Relaxed structures: CsYS2

In CsYS2, every Cs atom was replaced by Li, Na, K or Rb. Each began in the structure of CsYS2, and the atoms and the lattice relaxed within its symmetry.

CsYS2 (R-3m), relaxed in SCAN (VASP):
{"group": "R-3m", "cell": {"a": 4.078, "c": 24.141}, "sites": [["Cs", "3a", 0, 0, 0], ["S", "6c", 0, 0, 0.2273], ["Y", "3b", 0, 0, 0.5]]}

CsYS2 (R-3m), relaxed in LDA (SIESTA):
{"group": "R-3m", "cell": {"a": 3.995, "c": 23.493}, "sites": [["Cs", "3a", 0, 0, 0], ["S", "6c", 0, 0, 0.2285], ["Y", "3b", 0, 0, 0.5]]}

LiYS2 (R-3m), relaxed in SCAN (VASP):
{"group": "R-3m", "cell": {"a": 3.895, "c": 18.449}, "sites": [["Li", "3a", 0, 0, 0], ["S", "6c", 0, 0, 0.2503], ["Y", "3b", 0, 0, 0.5]]}

KYS2 (R-3m), relaxed in SCAN (VASP):
{"group": "R-3m", "cell": {"a": 4.036, "c": 21.871}, "sites": [["K", "3a", 0, 0, 0], ["S", "6c", 0, 0, 0.2344], ["Y", "3b", 0, 0, 0.5]]}

RbYS2 (R-3m), relaxed in SCAN (VASP):
{"group": "R-3m", "cell": {"a": 4.058, "c": 22.927}, "sites": [["Rb", "3a", 0, 0, 0], ["S", "6c", 0, 0, 0.2308], ["Y", "3b", 0, 0, 0.5]]}

RbYS2 (R-3m), held on the lattice of CsYS2, relaxed in r2SCAN (our DFT code):
{"group": "R-3m", "cell": {"a": 4.088, "c": 24.179}, "sites": [["Rb", "3a", 0, 0, 0], ["S", "6c", 0, 0, 0.2289], ["Y", "3b", 0, 0, 0.5]]}

RbYS2 (R-3m), held on the lattice of CsYS2, relaxed in PBEsol (our DFT code):
{"group": "R-3m", "cell": {"a": 4.036, "c": 23.775}, "sites": [["Rb", "3a", 0, 0, 0], ["S", "6c", 0, 0, 0.2295], ["Y", "3b", 0, 0, 0.5]]}

RbYS2 (R-3m), held on the lattice of CsYS2, relaxed in SCAN (VASP):
{"group": "R-3m", "cell": {"a": 4.078, "c": 24.141}, "sites": [["Rb", "3a", 0, 0, 0], ["S", "6c", 0, 0, 0.2289], ["Y", "3b", 0, 0, 0.5]]}

RbYS2 (R-3m), held on the lattice of CsYS2, relaxed in LDA (SIESTA):
{"group": "R-3m", "cell": {"a": 3.995, "c": 23.493}, "sites": [["Rb", "3a", 0, 0, 0], ["S", "6c", 0, 0, 0.2302], ["Y", "3b", 0, 0, 0.5]]}
